Relaxed structures: Hf4ZrS8Te2

Hydrostatic pressure was applied to Hf4ZrS8Te2. The atoms and the lattice relaxed at each pressure.

Hf4ZrS8Te2 (C2/m), relaxed in r2SCAN+D3(BJ) (VASP):
{"group": "C2/m", "cell": {"a": 22.313, "b": 3.699, "c": 9.236, "beta": 102.91}, "sites": [["Hf", "4i", 0.0939, 0.5, 0.2916], ["Hf", "4i", 0.1963, 0, 0.0852], ["S", "4i", 0.0179, 0.5, 0.6999], ["S", "4i", 0.0839, 0, 0.0965], ["S", "4i", 0.1124, 0, 0.4868], ["S", "4i", 0.1861, 0.5, 0.8998], ["Te", "4i", 0.2251, 0.5, 0.3277], ["Zr", "2c", 0, 0, 0.5]]}

Hf4ZrS8Te2 (C2/m), relaxed in rev-vdW-DF2 (Quantum ESPRESSO):
{"group": "C2/m", "cell": {"a": 22.301, "b": 3.682, "c": 9.194, "beta": 103.24}, "sites": [["Hf", "4i", 0.0929, 0.5, 0.2911], ["Hf", "4i", 0.1952, 0, 0.0827], ["S", "4i", 0.0194, 0.5, 0.7035], ["S", "4i", 0.0825, 0, 0.0921], ["S", "4i", 0.1133, 0, 0.4896], ["S", "4i", 0.1855, 0.5, 0.8944], ["Te", "4i", 0.2254, 0.5, 0.3293], ["Zr", "2c", 0, 0, 0.5]]}

Hf4ZrS8Te2 (C2/m), at 0.5 GPa, relaxed in r2SCAN+D3(BJ) (VASP):
{"group": "C2/m", "cell": {"a": 22.248, "b": 3.688, "c": 9.098, "beta": 103.79}, "sites": [["Hf", "4i", 0.0931, 0.5, 0.2894], ["Hf", "4i", 0.1954, 0, 0.0822], ["S", "4i", 0.019, 0.5, 0.7038], ["S", "4i", 0.0826, 0, 0.0906], ["S", "4i", 0.1127, 0, 0.4885], ["S", "4i", 0.1858, 0.5, 0.8938], ["Te", "4i", 0.2247, 0.5, 0.3289], ["Zr", "2c", 0, 0, 0.5]]}

Hf4ZrS8Te2 (C2/m), at 0.5 GPa, relaxed in rev-vdW-DF2 (Quantum ESPRESSO):
{"group": "C2/m", "cell": {"a": 22.237, "b": 3.67, "c": 9.071, "beta": 104.0}, "sites": [["Hf", "4i", 0.0923, 0.5, 0.2894], ["Hf", "4i", 0.1945, 0, 0.08], ["S", "4i", 0.0203, 0.5, 0.7073], ["S", "4i", 0.0814, 0, 0.0869], ["S", "4i", 0.1136, 0, 0.4916], ["S", "4i", 0.1852, 0.5, 0.8889], ["Te", "4i", 0.2252, 0.5, 0.3305], ["Zr", "2c", 0, 0, 0.5]]}

Hf4ZrS8Te2 (C2/m), at 1 GPa, relaxed in r2SCAN+D3(BJ) (VASP):
{"group": "C2/m", "cell": {"a": 22.19, "b": 3.679, "c": 9.0, "beta": 104.4}, "sites": [["Hf", "4i", 0.0926, 0.5, 0.288], ["Hf", "4i", 0.1948, 0, 0.08], ["S", "4i", 0.0198, 0.5, 0.7068], ["S", "4i", 0.0817, 0, 0.0865], ["S", "4i", 0.113, 0, 0.49], ["S", "4i", 0.1855, 0.5, 0.8893], ["Te", "4i", 0.2246, 0.5, 0.3298], ["Zr", "2c", 0, 0, 0.5]]}

Hf4ZrS8Te2 (C2/m), at 1 GPa, relaxed in rev-vdW-DF2 (Quantum ESPRESSO):
{"group": "C2/m", "cell": {"a": 22.184, "b": 3.659, "c": 8.977, "beta": 104.55}, "sites": [["Hf", "4i", 0.0919, 0.5, 0.2884], ["Hf", "4i", 0.1939, 0, 0.078], ["S", "4i", 0.021, 0.5, 0.7102], ["S", "4i", 0.0806, 0, 0.0833], ["S", "4i", 0.114, 0, 0.4935], ["S", "4i", 0.1849, 0.5, 0.8846], ["Te", "4i", 0.2252, 0.5, 0.3315], ["Zr", "2c", 0, 0, 0.5]]}

Hf4ZrS8Te2 (C2/m), at 1.5 GPa, relaxed in r2SCAN+D3(BJ) (VASP):
{"group": "C2/m", "cell": {"a": 22.135, "b": 3.669, "c": 8.923, "beta": 104.86}, "sites": [["Hf", "4i", 0.0923, 0.5, 0.2871], ["Hf", "4i", 0.1943, 0, 0.0784], ["S", "4i", 0.0203, 0.5, 0.7091], ["S", "4i", 0.081, 0, 0.0835], ["S", "4i", 0.1134, 0, 0.4915], ["S", "4i", 0.1852, 0.5, 0.8858], ["Te", "4i", 0.2245, 0.5, 0.3305], ["Zr", "2c", 0, 0, 0.5]]}

Hf4ZrS8Te2 (C2/m), at 1.5 GPa, relaxed in rev-vdW-DF2 (Quantum ESPRESSO):
{"group": "C2/m", "cell": {"a": 22.125, "b": 3.649, "c": 8.907, "beta": 104.95}, "sites": [["Hf", "4i", 0.0917, 0.5, 0.2876], ["Hf", "4i", 0.1935, 0, 0.0765], ["S", "4i", 0.0215, 0.5, 0.7123], ["S", "4i", 0.0799, 0, 0.0805], ["S", "4i", 0.1143, 0, 0.495], ["S", "4i", 0.1845, 0.5, 0.8813], ["Te", "4i", 0.2252, 0.5, 0.3322], ["Zr", "2c", 0, 0, 0.5]]}

Hf4ZrS8Te2 (C2/m), at 2 GPa, relaxed in r2SCAN+D3(BJ) (VASP):
{"group": "C2/m", "cell": {"a": 22.083, "b": 3.66, "c": 8.861, "beta": 105.23}, "sites": [["Hf", "4i", 0.0921, 0.5, 0.2865], ["Hf", "4i", 0.1939, 0, 0.077], ["S", "4i", 0.0208, 0.5, 0.711], ["S", "4i", 0.0804, 0, 0.0811], ["S", "4i", 0.1137, 0, 0.4929], ["S", "4i", 0.1849, 0.5, 0.8829], ["Te", "4i", 0.2246, 0.5, 0.3312], ["Zr", "2c", 0, 0, 0.5]]}

Hf4ZrS8Te2 (C2/m), at 2 GPa, relaxed in rev-vdW-DF2 (Quantum ESPRESSO):
{"group": "C2/m", "cell": {"a": 22.07, "b": 3.639, "c": 8.849, "beta": 105.27}, "sites": [["Hf", "4i", 0.0915, 0.5, 0.2871], ["Hf", "4i", 0.1932, 0, 0.0751], ["S", "4i", 0.022, 0.5, 0.7142], ["S", "4i", 0.0793, 0, 0.0782], ["S", "4i", 0.1146, 0, 0.4963], ["S", "4i", 0.1843, 0.5, 0.8785], ["Te", "4i", 0.2252, 0.5, 0.3327], ["Zr", "2c", 0, 0, 0.5]]}
